Relaxed structures: HfSnS2Se2

Sheets with different numbers of (100) layers were taken from layered HfSnS2Se2, stacked as in the bulk. Indices refer to the conventional cell of the ordered crystal (P2/m). Each sheet stands free in vacuum, and its atoms and in-plane lattice relaxed.

HfSnS2Se2 (P2/m), relaxed in PBE+D3(BJ) (VASP):
{"group": "P2/m", "cell": {"a": 5.913, "b": 3.702, "c": 6.466, "beta": 91.77}, "sites": [["Hf", "1f", 0, 0.5, 0.5], ["S", "2n", 0.2426, 0.5, 0.179], ["Se", "2m", 0.2753, 0, 0.6671], ["Sn", "1a", 0, 0, 0]]}

A sheet of HfSnS2Se2 (P2/m), 1 layer, relaxed in PBE+D3(BJ) (VASP):
6
Lattice="3.6609 0 0 0 6.4969 0 0 0 16.2547" pbc="T T F"
Se 0 4.292 6.479
S 1.83 1.137 6.686
Sn 0 0 8.127
Hf 1.83 3.248 8.127
S 1.83 5.36 9.569
Se 0 2.205 9.776

A sheet of HfSnS2Se2 (P2/m), 2 layers, relaxed in PBE+D3(BJ) (VASP):
12
Lattice="3.6586 0 0 0 6.4902 0 0 0 22.1661" pbc="T T F"
Se 0 4.299 6.418
S 1.829 1.176 6.616
Sn 0 0.018 8.034
Hf 1.829 3.273 8.094
S 1.829 5.397 9.5
Se 0 2.212 9.713
Se 0 4.464 12.453
S 1.829 1.279 12.667
Sn 0 0.168 14.132
Hf 1.829 3.403 14.073
S 1.829 5.5 15.55
Se 0 2.377 15.748

A sheet of HfSnS2Se2 (P2/m), 3 layers, relaxed in PBE+D3(BJ) (VASP):
18
Lattice="3.6581 0 0 0 6.4897 0 0 0 28.0776" pbc="T T F"
Se 0 4.318 6.366
S 1.829 1.194 6.566
Sn 0 0.037 7.985
Hf 1.829 3.291 8.042
S 1.829 5.414 9.449
Se 0 2.232 9.662
Se 0 4.476 12.395
S 1.829 1.319 12.599
Sn 0 0.186 14.039
Hf 1.829 3.431 14.039
S 1.829 5.543 15.479
Se 0 2.386 15.683
Se 0 4.631 18.416
S 1.829 1.448 18.628
Hf 1.829 3.571 20.036
Sn 0 0.336 20.093
S 1.829 5.668 21.512
Se 0 2.544 21.712

A sheet of HfSnS2Se2 (P2/m), 4 layers, relaxed in PBE+D3(BJ) (VASP):
24
Lattice="3.6581 0 0 0 6.489 0 0 0 33.9891" pbc="T T F"
Se 0 4.346 6.311
S 1.829 1.222 6.511
Sn 0 0.065 7.93
Hf 1.829 3.319 7.987
S 1.829 5.442 9.395
Se 0 2.26 9.607
Se 0 4.502 12.341
S 1.829 1.346 12.546
Sn 0 0.212 13.986
Hf 1.829 3.457 13.986
S 1.829 5.569 15.427
Se 0 2.412 15.629
Se 0 4.636 18.36
S 1.829 1.479 18.562
Sn 0 0.346 20.003
Hf 1.829 3.59 20.003
S 1.829 5.702 21.443
Se 0 2.545 21.648
Se 0 4.788 24.382
S 1.829 1.605 24.594
Hf 1.829 3.728 26.002
Sn 0 0.493 26.059
S 1.829 5.825 27.478
Se 0 2.702 27.678
